Y6ScInN8 (C2/m)

The starting structure is that of Y3ScN4 (R-3m), with half of the Sc replaced by In in one ordered arrangement.

How was it computed?
We optimised the atoms and lattice with plane-wave PBE in VASP, keeping the symmetry. For comparison we relaxed it with the machine-learned potential SevenNet-l3i5+D3(BJ).

Computing times, on virtual CPUs of a shared server
Method | k-points | One run
PBE (VASP) | 7×4×7 | 5.6 min on 8 CPUs
SevenNet-l3i5+D3(BJ) | n/a | under 1 s on 1 CPU
One run is the wall time to compute the 16-atom cell from scratch, at fixed geometry with those k-points, plus any analysis of its bands, orbitals and charges, which differs between methods.

What does the calculation predict?
Property | Method and value
Band gap (eV) | PBE gives 0.55
Formation energy (eV/atom) | PBE gives −1.478, SevenNet-l3i5+D3(BJ) gives −1.638
Volume per atom (Å³) | PBE gives 14.13, SevenNet-l3i5+D3(BJ) gives 13.88
Bulk modulus (GPa) | SevenNet-l3i5+D3(BJ) gives 169
Harmonic-mean electron mass (m_e) | PBE gives 0.275
Harmonic-mean hole mass (m_e) | PBE gives 0.50

In PBE the gap is indirect; the valence edge is mainly N p; the conduction edge is mainly Y d.

What is known of its stability?
At 0 K, SevenNet-l3i5+D3(BJ) finds no imaginary vibration in a supercell of 32 atoms.

Where are the atoms?
data_Y6ScInN8
_symmetry_space_group_name_H-M 'C2/m'
_symmetry_Int_Tables_number 12
_cell_length_a 22.292
_cell_length_b 3.426
_cell_length_c 5.946
_cell_angle_alpha 90
_cell_angle_beta 95.39
_cell_angle_gamma 90
loop_
_atom_site_label
_atom_site_fract_x
_atom_site_fract_y
_atom_site_fract_z
N1 0.5598 0 0.1934
N2 0.1852 0 0.0585
N3 0.0593 0 0.6727
N4 0.3134 0 0.4372
Sc1 0 0.5 0.5
Y1 0.3787 0 0.1279
Y2 0.2498 0 0.7499
Y3 0.1218 0 0.3723
In1 0 0 0